Relaxed structures: Co3Al2

A uniaxial stress strained Co3Al2 along [0001]. Positive strain is tensile. The atoms and the rest of the lattice relaxed, so that the only stress is the imposed one.

Co3Al2 (R-3m), spin-polarized, relaxed in r2SCAN (VASP):
{"group": "R-3m", "cell": {"a": 4.941, "c": 18.174}, "sites": [["Al", "6c", 0, 0, 0.1019], ["Al", "6c", 0, 0, 0.3348], ["Co", "18h", 0.0002, 0.5001, 0.1115]]}

Co3Al2 (R-3m), -1.6% uniaxial strain along [0001], spin-polarized, relaxed in r2SCAN (VASP):
{"group": "R-3m", "cell": {"a": 4.95, "c": 17.883}, "sites": [["Al", "6c", 0, 0, 0.1007], ["Al", "6c", 0, 0, 0.3349], ["Co", "18h", 0.0004, 0.5002, 0.8884]]}

Co3Al2 (R-3m), -1.6% uniaxial strain along [0001], spin-polarized, relaxed in PBEsol (VASP):
{"group": "R-3m", "cell": {"a": 4.916, "c": 17.484}, "sites": [["Al", "6c", 0, 0, 0.0983], ["Al", "6c", 0, 0, 0.3353], ["Co", "18h", 0.0041, 0.5021, 0.8873]]}

Co3Al2 (R-3m), -0.8% uniaxial strain along [0001], spin-polarized, relaxed in r2SCAN (VASP):
{"group": "R-3m", "cell": {"a": 4.945, "c": 18.029}, "sites": [["Al", "6c", 0, 0, 0.1013], ["Al", "6c", 0, 0, 0.3348], ["Co", "18h", 0.0001, 0.5, 0.8884]]}

Co3Al2 (R-3m), -0.8% uniaxial strain along [0001], spin-polarized, relaxed in PBEsol (VASP):
{"group": "R-3m", "cell": {"a": 4.909, "c": 17.627}, "sites": [["Al", "6c", 0, 0, 0.0988], ["Al", "6c", 0, 0, 0.3353], ["Co", "18h", 0.004, 0.502, 0.8873]]}

Co3Al2 (R-3m), +0.8% uniaxial strain along [0001], spin-polarized, relaxed in r2SCAN (VASP):
{"group": "R-3m", "cell": {"a": 4.937, "c": 18.32}, "sites": [["Al", "6c", 0, 0, 0.1025], ["Al", "6c", 0, 0, 0.3348], ["Co", "18h", 0.0004, 0.5002, 0.1115]]}

Co3Al2 (R-3m), +0.8% uniaxial strain along [0001], spin-polarized, relaxed in PBEsol (VASP):
{"group": "R-3m", "cell": {"a": 4.897, "c": 17.911}, "sites": [["Al", "6c", 0, 0, 0.0999], ["Al", "6c", 0, 0, 0.3352], ["Co", "18h", 0.0038, 0.5019, 0.8873]]}

Co3Al2 (R-3m), +1.6% uniaxial strain along [0001], spin-polarized, relaxed in r2SCAN (VASP):
{"group": "R-3m", "cell": {"a": 4.933, "c": 18.465}, "sites": [["Al", "6c", 0, 0, 0.103], ["Al", "6c", 0, 0, 0.3348], ["Co", "18h", 0.0006, 0.5003, 0.1115]]}

Co3Al2 (R-3m), +1.6% uniaxial strain along [0001], spin-polarized, relaxed in PBEsol (VASP):
{"group": "R-3m", "cell": {"a": 4.892, "c": 18.053}, "sites": [["Al", "6c", 0, 0, 0.1004], ["Al", "6c", 0, 0, 0.3352], ["Co", "18h", 0.0036, 0.5018, 0.8874]]}

Co3Al2 (R-3m), +1.6% uniaxial strain along [0001], other dimensions held, spin-polarized, relaxed in r2SCAN (VASP):
{"group": "R-3m", "cell": {"a": 4.941, "c": 18.465}, "sites": [["Al", "6c", 0, 0, 0.1032], ["Al", "6c", 0, 0, 0.3348], ["Co", "18h", 0.0006, 0.5003, 0.1115]]}

Co3Al2 (R-3m), +1.6% uniaxial strain along [0001], other dimensions held, spin-polarized, relaxed in PBEsol (VASP):
{"group": "R-3m", "cell": {"a": 4.903, "c": 18.053}, "sites": [["Al", "6c", 0, 0, 0.1007], ["Al", "6c", 0, 0, 0.3352], ["Co", "18h", 0.0034, 0.5017, 0.8874]]}
